SnCu3Hf4O12 (Im-3)

This crystal was derived from SnZn3Ti4O12 (Im-3) by replacing Ti by Hf, then replacing Zn by Cu.

We optimised the atoms and lattice with plane-wave PBEsol in VASP, keeping the symmetry. For comparison we relaxed it with the machine-learned potential MACE-MPA-0.

Computing times, on virtual CPUs of a shared server
Method | k-points | One run
PBEsol (VASP) | 4×4×4 | 2.5 min on 4 CPUs
MACE-MPA-0 | n/a | under 1 s on 1 CPU
One run is the wall time to compute the 20-atom cell from scratch, at fixed geometry with those k-points, plus any analysis of its bands, orbitals and charges, which differs between methods.

A machine-learned potential finds that this structure, once disturbed, distorts and gains at least 6 meV per atom. Bulk SnCu3Hf4O12 was computed with parallel spins. At its relaxed geometry under PBEsol, one antiparallel start ends within 15 meV per magnetic atom, so the true order is left open.

The crystal is cubic, Im-3 (No. 204), with a = 7.723 Å. Its sites are O 24g (0, 0.172, 0.311); Hf 8c (1/4, 1/4, 1/4); Cu 6b (0, 0, 1/2); Sn 2a (0, 0, 0). Hf has 6 O at 2.08 Å; Cu has 4 O at 1.97 Å.

Property | PBEsol | MACE-MPA-0
Band gap (eV) | 0.18 | n/a
Formation energy (eV/atom) | −2.421 | −2.486
Spin moment per atom (μB) | 0.15 | n/a
Volume per atom (Å³) | 11.51 | 11.90
Bulk modulus (GPa) | n/a | 194

The PBEsol gap is so narrow that the bands may be crossed or inverted.

At 0 K, MACE-MPA-0 finds it unstable, with imaginary vibration at the zone centre (down to 78i cm⁻¹).